Crystal record: CaAgSI (R-3m)

CaAgSI was built from CaAgTeI (R-3m) by replacing Te by S.

VASP relaxed the cell in HSE06+D3, with PBE PAW potentials (S, Ca_sv, Ag, I_GW), a 450 eV cutoff, Gaussian smearing of 0.02 eV, 25% exact exchange screened at 0.2 1/Å, and energies, forces and stresses corrected to twice the k-points along each axis by r2SCAN's change. A copy was also relaxed with r2SCAN+D3(BJ) (our DFT code) and the machine-learned potential PET-OMat-S+D3(BJ).

Computing times, on virtual CPUs of a shared AMD EPYC server
Method | k-points | One run
HSE06+D3 (VASP) | 3×3×3 | not given
r2SCAN+D3(BJ) (our DFT code) | 6×6×6 | 39 s on 1 CPU
SCAN (VASP) | 6×6×6 | not given
DSH (VASP) | 4×4×4 | not given
PET-OMat-S+D3(BJ) | n/a | under 1 s on 1 CPU
One run is the wall time to compute the 8-atom cell from scratch, at fixed geometry with those k-points, plus any analysis of its bands, orbitals and charges, which differs between methods. One run of DSH (VASP) leaves out the run for its permittivity. Semilocal runs correct the energies, forces and stresses of HSE06+D3 (VASP) for a coarse k-mesh, and a single run's time leaves them out.

Spin-orbit coupling is left out of the properties listed below, though the crystal holds I. The formation energy's elemental references include the I2 molecule and the S8 molecule. HSE06+D3 (VASP): In tests on layered crystals, this functional mostly had a layer's own lattice within 1%, but put the layers 2 to 3% too far apart. The HSE06+D3 k-mesh is coarse, which can put its gap about 0.1 eV off.

The crystal is trigonal (R-3m). Its primitive cell in POSCAR format:
CaAgSI
1.0
-2.1292 3.6878 0
2.1292 3.6878 0
-2.1292 -1.2293 -14.0732
Ca Ag S I
2 2 2 2
Direct
0.4212 0.1577 0.7365
0.5788 0.8423 0.2635
0.1861 0.6277 0.4416
0.8139 0.3723 0.5584
0.1233 0.7535 0.6302
0.8767 0.2465 0.3698
0.2898 0.4203 0.1305
0.7102 0.5797 0.8695

At 0 K, HSE06+D3 finds no imaginary vibration at the zone centre.

Property | Method and value
Band gap (eV) | HSE06+D3 gives 2.64, r2SCAN+D3(BJ) gives 2.02
Formation energy (eV/atom) | r2SCAN+D3(BJ) gives −1.464, PET-OMat-S+D3(BJ) gives −1.325
Volume per atom (Å³) | HSE06+D3 gives 27.63, r2SCAN+D3(BJ) gives 27.09, PET-OMat-S+D3(BJ) gives 26.51
Bulk modulus (GPa) | PET-OMat-S+D3(BJ) gives 33

In HSE06+D3 the gap is nearly direct; the conduction edge is mainly Ag s and S s. The hybrid DSH in the program VASP disagrees on the band gap, giving 3.47 eV.